Relaxed structures: SrMnO3

In SrMnO3, the spins of the Mn atoms were started parallel, alternating in sign from one plane of Mn to the next, or absent. The atoms, the lattice and the sizes of the moments relaxed in each state.

SrMnO3 (P63/mmc), spins ferromagnetic, unstable to distortion according to a learned potential, relaxed in PBE (Quantum ESPRESSO):
{"group": "P6_3/mmc", "cell": {"a": 5.482, "c": 4.883}, "sites": [["Mn", "2a", 0, 0, 0], ["O", "6h", 0.1546, 0.3091, 0.25], ["Sr", "2d", "1/3", "2/3", 0.75]]}

SrMnO3 (P63/mmc), spins alternating (0001) planes, relaxed in PBE (Quantum ESPRESSO):
{"group": "P6_3/mmc", "cell": {"a": 5.496, "c": 4.777}, "sites": [["Mn", "2a", 0, 0, 0], ["O", "6h", 0.1554, 0.3107, 0.25], ["Sr", "2d", "1/3", "2/3", 0.75]]}

SrMnO3 (P63/mmc), no spin, relaxed in PBE (Quantum ESPRESSO):
{"group": "P6_3/mmc", "cell": {"a": 5.449, "c": 4.734}, "sites": [["Mn", "2a", 0, 0, 0], ["O", "6h", 0.1551, 0.3101, 0.25], ["Sr", "2d", "1/3", "2/3", 0.75]]}
